Computed properties of RuNi7Si8 (Cm)

RuNi7Si8 was built from PdNi7Si8 (Cm; itself made from NiSi by substitution) by replacing Pd by Ru.

Method
VASP relaxed the cell in r2SCAN, with PBE PAW potentials (Si, Ni, Ru_pv), a 450 eV cutoff, Gaussian smearing of 0.1 eV. A copy was also relaxed with PBEsol (VASP) and the machine-learned potential PET-OMat-S.

Computing times, on virtual CPUs of a shared Intel Xeon server
Method | k-points | One run
r2SCAN (VASP) | 6×6×6 | 5.7 min on 16 CPUs
PBEsol (VASP) | 6×6×6 | 2.7 min on 6 CPUs
revTPSS (VASP) | 6×6×6 | 10 min on 8 CPUs
PET-OMat-S | n/a | under 1 s on 1 CPU
One run is the wall time to compute the 16-atom cell from scratch, at fixed geometry with those k-points, plus any analysis of its bands, orbitals and charges, which differs between methods.

The properties listed below are for a state with no moment on Ni. The density of states is a broadened average over interpolated bands, and can be 20% or more from the value at the Fermi level itself.

Structure
The crystal is monoclinic (Cm). Its primitive cell in POSCAR format:
RuNi7Si8
1.0
-0.0004 -5.8283 -3.1566
-0.0004 -5.8283 3.1566
-5.2893 -0.0113 0
Si Ni Ru
8 7 1
Direct
0.3339 0.3339 0.1842
0.1574 0.6628 0.8188
0.1655 0.1655 0.6785
0.3381 0.846 0.3184
0.8412 0.8412 0.1792
0.6628 0.1574 0.8188
0.6576 0.6576 0.6835
0.846 0.3381 0.3184
0.013 0.5425 0.4957
0.97 0.4722 0.9937
0.5287 0.5287 0.0083
0.5425 0.013 0.4957
0.9717 0.9717 0.505
0.4722 0.97 0.9937
0.0316 0.0316 0.0025
0.4678 0.4678 0.5058

Stability
At 0 K, PET-OMat-S finds no imaginary vibration in a supercell of 32 atoms.

Properties
Property | Method and value
Formation energy (eV/atom) | r2SCAN gives −0.490, PBEsol gives −0.593, PET-OMat-S gives −0.491
Volume per atom (Å³) | r2SCAN gives 12.16, PBEsol gives 12.07, PET-OMat-S gives 12.38
Bulk modulus (GPa) | PET-OMat-S gives 169
Density of states within 0.4 eV of E_F (states/eV per atom) | r2SCAN gives 0.27, PBEsol gives 0.29

It has no band gap in r2SCAN, and the states at the Fermi level are mainly Ni d. The tight-binding model GFN1-xTB disagrees on the volume per atom, giving 14.05 Å³.